Relaxed structures: Bi2Se3

In Bi2Se3, one Bi atom in 14 was replaced by V, Co or Ta. All runs used one cell of 35 atoms, in which the atoms and the lattice relaxed.

Bi2Se3 (R-3m), relaxed in r2SCAN+rVV10:
{"group": "R-3m", "cell": {"a": 4.144, "c": 29.392}, "sites": [["Bi", "6c", 0, 0, 0.3992], ["Se", "3a", 0, 0, 0], ["Se", "6c", 0, 0, 0.2147]]}

V substituting for Bi in Bi2Se3 (R-3m), 1 in 14, spin-polarized, relaxed in r2SCAN+rVV10:
{"group": "R3", "cell": {"a": 10.874, "c": 29.209}, "sites": [["Bi", "3a", 0, 0, 0.5418], ["Bi", "9b", 0.0479, 0.2382, 0.208], ["Bi", "9b", 0.0521, 0.2425, 0.4089], ["Bi", "9b", 0.1424, 0.7189, 0.7425], ["Bi", "9b", 0.1437, 0.716, 0.5417], ["Se", "3a", 0, 0, 0.1429], ["Se", "3a", 0, 0, 0.3555], ["Se", "3a", 0, 0, 0.9291], ["Se", "9b", 0.0435, 0.2194, 0.8049], ["Se", "9b", 0.0479, 0.2389, 0.5956], ["Se", "9b", 0.0499, 0.2406, 0.0226], ["Se", "9b", 0.1396, 0.7084, 0.9282], ["Se", "9b", 0.1436, 0.7165, 0.1429], ["Se", "9b", 0.1655, 0.7077, 0.3642], ["V", "3a", 0, 0, 0.7518]]}

V substituting for Bi in Bi2Se3 (R-3m), 1 in 14, spin-polarized, relaxed in rVV10:
{"group": "R3", "cell": {"a": 11.104, "c": 28.955}, "sites": [["Bi", "3a", 0, 0, 0.6862], ["Bi", "9b", 0.0473, 0.2382, 0.3524], ["Bi", "9b", 0.0514, 0.2422, 0.5503], ["Bi", "9b", 0.1428, 0.7191, 0.8839], ["Bi", "9b", 0.1435, 0.7162, 0.6862], ["Se", "3a", 0, 0, 0.0748], ["Se", "3a", 0, 0, 0.2853], ["Se", "3a", 0, 0, 0.4955], ["Se", "9b", 0.043, 0.2171, 0.9473], ["Se", "9b", 0.0471, 0.2386, 0.7414], ["Se", "9b", 0.0506, 0.2405, 0.1625], ["Se", "9b", 0.1396, 0.7081, 0.074], ["Se", "9b", 0.1442, 0.7171, 0.2855], ["Se", "9b", 0.168, 0.7072, 0.5049], ["V", "3a", 0, 0, 0.893]]}

Co substituting for Bi in Bi2Se3 (R-3m), 1 in 14, relaxed in r2SCAN+rVV10:
{"group": "R3", "cell": {"a": 10.85, "c": 29.204}, "sites": [["Bi", "3a", 0, 0, 0.4583], ["Bi", "9b", 0.0498, 0.8107, 0.1257], ["Bi", "9b", 0.055, 0.8106, 0.9241], ["Bi", "9b", 0.142, 0.4238, 0.258], ["Bi", "9b", 0.1429, 0.4285, 0.4586], ["Co", "3a", 0, 0, 0.2461], ["Se", "3a", 0, 0, 0.0714], ["Se", "3a", 0, 0, 0.6454], ["Se", "3a", 0, 0, 0.8571], ["Se", "9b", 0.0374, 0.8446, 0.2986], ["Se", "9b", 0.0388, 0.8047, 0.7384], ["Se", "9b", 0.0519, 0.8113, 0.5238], ["Se", "9b", 0.1414, 0.4273, 0.0713], ["Se", "9b", 0.1435, 0.4249, 0.6446], ["Se", "9b", 0.1651, 0.4577, 0.8641]]}

Co substituting for Bi in Bi2Se3 (R-3m), 1 in 14, relaxed in rVV10:
{"group": "R3", "cell": {"a": 11.084, "c": 28.902}, "sites": [["Bi", "3a", 0, 0, 0.6861], ["Bi", "9b", 0.0472, 0.2382, 0.3526], ["Bi", "9b", 0.0513, 0.2426, 0.55], ["Bi", "9b", 0.144, 0.7166, 0.6854], ["Bi", "9b", 0.1441, 0.7212, 0.8839], ["Co", "3a", 0, 0, 0.8949], ["Se", "3a", 0, 0, 0.0744], ["Se", "3a", 0, 0, 0.2857], ["Se", "3a", 0, 0, 0.4944], ["Se", "9b", 0.0406, 0.2078, 0.945], ["Se", "9b", 0.0469, 0.2389, 0.7413], ["Se", "9b", 0.052, 0.2416, 0.1618], ["Se", "9b", 0.1378, 0.7057, 0.0743], ["Se", "9b", 0.1452, 0.7192, 0.2855], ["Se", "9b", 0.1783, 0.7038, 0.5084]]}

Ta substituting for Bi in Bi2Se3 (R-3m), 1 in 14, spin-polarized, relaxed in r2SCAN+rVV10:
{"group": "R3", "cell": {"a": 10.975, "c": 28.936}, "sites": [["Bi", "3a", 0, 0, 0.4584], ["Bi", "9b", 0.0498, 0.8103, 0.1241], ["Bi", "9b", 0.0502, 0.8099, 0.9239], ["Bi", "9b", 0.1424, 0.4275, 0.2574], ["Bi", "9b", 0.1444, 0.4281, 0.4581], ["Se", "3a", 0, 0, 0.071], ["Se", "3a", 0, 0, 0.6436], ["Se", "3a", 0, 0, 0.8583], ["Se", "9b", 0.0405, 0.8057, 0.7385], ["Se", "9b", 0.0413, 0.8328, 0.303], ["Se", "9b", 0.0506, 0.8104, 0.524], ["Se", "9b", 0.142, 0.4287, 0.0714], ["Se", "9b", 0.1441, 0.4265, 0.6434], ["Se", "9b", 0.1597, 0.4503, 0.8623], ["Ta", "3a", 0, 0, 0.2503]]}

Ta substituting for Bi in Bi2Se3 (R-3m), 1 in 14, spin-polarized, relaxed in rVV10:
{"group": "R3", "cell": {"a": 11.216, "c": 28.702}, "sites": [["Bi", "3a", 0, 0, 0.4571], ["Bi", "9b", 0.0494, 0.8096, 0.1223], ["Bi", "9b", 0.0508, 0.8111, 0.9253], ["Bi", "9b", 0.1414, 0.4285, 0.2587], ["Bi", "9b", 0.1437, 0.4276, 0.4563], ["Se", "3a", 0, 0, 0.0684], ["Se", "3a", 0, 0, 0.6461], ["Se", "3a", 0, 0, 0.859], ["Se", "9b", 0.0403, 0.8054, 0.7356], ["Se", "9b", 0.0403, 0.8345, 0.3053], ["Se", "9b", 0.0521, 0.8115, 0.5245], ["Se", "9b", 0.1418, 0.4288, 0.0687], ["Se", "9b", 0.1454, 0.4265, 0.6463], ["Se", "9b", 0.1613, 0.4524, 0.8626], ["Ta", "3a", 0, 0, 0.2526]]}
